Relaxed structures: Zr

In pure Zr, every Zr atom was replaced by Al, Nb, Hf or Ta. Each began in the structure of Zr, and the atoms and the lattice relaxed within its symmetry.

Zr (P63/mmc), relaxed in optB88-vdW (CP2K):
{"group": "P6_3/mmc", "cell": {"a": 3.223, "c": 5.207}, "sites": [["Zr", "2c", "1/3", "2/3", 0.25]]}

Nb (P63/mmc), unstable to distortion according to a learned potential, relaxed in optB88-vdW (CP2K):
{"group": "P6_3/mmc", "cell": {"a": 2.872, "c": 5.261}, "sites": [["Nb", "2c", "1/3", "2/3", 0.25]]}
